Relaxed structures: SrZn4Ge3

One point defect at a time was put into SrZn4Ge3: Ge vacancy (5-fold site); Sr vacancy; Zn interstitial. The perfect cell has 32 atoms. Its lattice was held, and the atoms relaxed.

A neutral Ge vacancy (5-fold site) in SrZn4Ge3 (P4/mmm), 32-atom cell, relaxed in r2SCAN:
{"group": "I4mm", "cell": {"a": 8.833, "c": 15.788}, "sites": [["Ge", "2a", 0, 0, 0.1804], ["Ge", "2a", 0, 0, 0.6726], ["Ge", "2a", 0, 0, 0.831], ["Ge", "4b", 0, 0.5, 0.1715], ["Ge", "4b", 0, 0.5, 0.3317], ["Ge", "8c", 0.2472, 0.2472, 0.4979], ["Sr", "8c", 0.2494, 0.2494, 0.7503], ["Zn", "8d", 0, 0.218, 0.4064], ["Zn", "8d", 0, 0.2434, 0.0885], ["Zn", "8d", 0, 0.252, 0.5881], ["Zn", "8d", 0, 0.2524, 0.9137]]}

A neutral Ge vacancy (5-fold site) in SrZn4Ge3 (P4/mmm), 32-atom cell, relaxed in PBEsol:
{"group": "I4mm", "cell": {"a": 8.808, "c": 15.588}, "sites": [["Ge", "2a", 0, 0, 0.1919], ["Ge", "2a", 0, 0, 0.6713], ["Ge", "2a", 0, 0, 0.8317], ["Ge", "4b", 0, 0.5, 0.1708], ["Ge", "4b", 0, 0.5, 0.3322], ["Ge", "8c", 0.2473, 0.2473, 0.4977], ["Sr", "8c", 0.2469, 0.2469, 0.75], ["Zn", "8d", 0, 0.2165, 0.4028], ["Zn", "8d", 0, 0.2381, 0.0905], ["Zn", "8d", 0, 0.2525, 0.5869], ["Zn", "8d", 0, 0.2527, 0.9144]]}

A neutral Sr vacancy in SrZn4Ge3 (P4/mmm), 32-atom cell, relaxed in r2SCAN:
{"group": "I4/mmm", "cell": {"a": 8.833, "c": 15.788}, "sites": [["Ge", "4d", 0, 0.5, 0.25], ["Ge", "4e", 0, 0, 0.2549], ["Ge", "16m", 0.2491, 0.2491, 0.0785], ["Sr", "2b", 0, 0, 0.5], ["Sr", "4c", 0, 0.5, 0], ["Zn", "16n", 0, 0.2372, 0.1585], ["Zn", "16n", 0, 0.253, 0.3387]]}

A neutral Sr vacancy in SrZn4Ge3 (P4/mmm), 32-atom cell, relaxed in PBEsol:
{"group": "I4/mmm", "cell": {"a": 8.808, "c": 15.588}, "sites": [["Ge", "4d", 0, 0.5, 0.25], ["Ge", "4e", 0, 0, 0.255], ["Ge", "16m", 0.2489, 0.2489, 0.0791], ["Sr", "2b", 0, 0, 0.5], ["Sr", "4c", 0, 0.5, 0], ["Zn", "16n", 0, 0.2392, 0.1597], ["Zn", "16n", 0, 0.2522, 0.3388]]}

A neutral Zn interstitial in SrZn4Ge3 (P4/mmm), 32-atom cell, relaxed in r2SCAN:
{"group": "Fmm2", "cell": {"a": 12.491, "b": 15.788, "c": 12.491}, "sites": [["Ge", "4a", 0, 0, 0.247], ["Ge", "4a", 0, 0, 0.7424], ["Ge", "8c", 0, 0.1675, 0.5053], ["Ge", "8c", 0, 0.1726, 0.0055], ["Ge", "8d", 0.2491, 0, 0.4957], ["Ge", "16e", 0.249, 0.1707, 0.7567], ["Sr", "8b", 0.25, 0.25, 0.0024], ["Sr", "8c", 0, 0.2492, 0.7527], ["Zn", "4a", 0, 0, 0.0153], ["Zn", "16e", 0.1205, 0.0886, 0.8745], ["Zn", "16e", 0.1208, 0.0869, 0.3759], ["Zn", "16e", 0.1297, 0.0871, 0.6254], ["Zn", "16e", 0.1334, 0.0917, 0.1292]]}

A neutral Zn interstitial in SrZn4Ge3 (P4/mmm), 32-atom cell, relaxed in PBEsol:
{"group": "Fmm2", "cell": {"a": 12.457, "b": 15.588, "c": 12.457}, "sites": [["Ge", "4a", 0, 0, 0.2439], ["Ge", "4a", 0, 0, 0.7386], ["Ge", "8c", 0, 0.1657, 0.509], ["Ge", "8c", 0, 0.1737, 0.0068], ["Ge", "8d", 0.2494, 0, 0.9915], ["Ge", "16e", 0.2499, 0.1701, 0.7591], ["Sr", "8b", 0.25, 0.25, 0.0027], ["Sr", "8c", 0, 0.2494, 0.7529], ["Zn", "4a", 0, 0, 0.0155], ["Zn", "16e", 0.1178, 0.0892, 0.8735], ["Zn", "16e", 0.1182, 0.0867, 0.3759], ["Zn", "16e", 0.1339, 0.0869, 0.6257], ["Zn", "16e", 0.1348, 0.092, 0.1284]]}
